Crystal record: Y3Co7Pt2 (R-3m)

This crystal was derived from Y3Co7Ni2 (R-3m) by replacing Ni by Pt.

Method
We optimised the atoms and lattice with plane-wave PBEsol, keeping the symmetry. For comparison we relaxed it with the hybrid HSE06 and the machine-learned potential SevenNet-0.

Computing times, on virtual CPUs of a shared AMD EPYC server
Method | k-points | One run
PBEsol | 8×8×8 | 89 s on 2 CPUs
r2SCAN | 8×8×8 | 1.8 min on 2 CPUs
HSE06 | 8×8×8 | 2.1 min on 16 CPUs
SevenNet-0 | n/a | under 1 s on 1 CPU
PBEsol+DMFT (w2dynamics) | 8×8×8 | not given
One run is the wall time to compute the 12-atom cell from scratch, at fixed geometry with those k-points, plus any analysis of its bands, orbitals and charges, which differs between methods. DMFT's k-points and times are for primitive cells, which can have fewer atoms, and one run covers its bands and all the iterations of its loop.

HSE06 tends to make a metal's bands too wide and its moments too large, so a GGA is often nearer to measurement. The density of states is a broadened average over interpolated bands, and can be 20% or more from the value at the Fermi level itself. Bulk Y3Co7Pt2 was computed with parallel spins. At its relaxed geometry under PBEsol, the lower of two antiparallel starts ends within 15 meV per magnetic atom, so the true order is left open.

Properties
Formation energy (eV/atom): PBEsol gives −0.320, SevenNet-0 gives −0.338
Spin moment per atom (μB): PBEsol gives 0.69, HSE06 gives 1.00
Volume per atom (Å³): PBEsol gives 14.82, SevenNet-0 gives 15.10
Bulk modulus (GPa): PBEsol gives 156, SevenNet-0 gives 123
Density of states within 0.4 eV of E_F (states/eV per atom): PBEsol gives 1.21, HSE06 gives 0.35
Shear modulus (GPa): PBEsol gives 48, SevenNet-0 gives 28

It has no band gap in PBEsol, and the states at the Fermi level are mainly Co d. It has none in HSE06 either. Dynamical mean-field theory (PBEsol+DMFT in w2dynamics; U = 7.3 eV and J = 0.88 eV on Co d) describes the paramagnet at 600 K. Such results depend on U and J. The paramagnet is a Fermi liquid. It has a mass enhancement of 1.8 and no large unscreened d moment.

Stability
At 0 K, r2SCAN in a DFT program finds it unstable against strain.

Structure
The crystal is trigonal (R-3m). Its primitive cell in fractional coordinates:
a, b, c = 4.986, 4.986, 8.747 Å; α, β, γ = 90°, 106.56°, 120°
Co 0 0.5 0.5
Co 0.3289 0.4139 0.7428
Co 0.6711 0.5861 0.2572
Co 0.3289 0.915 0.7428
Co 0.6711 0.085 0.2572
Co 0.8279 0.4139 0.7428
Co 0.1721 0.5861 0.2572
Pt 0.6666 0.3333 0
Pt 0.3334 0.6667 0
Y 0 0 0
Y 0.2798 0.1399 0.4197
Y 0.7202 0.8601 0.5803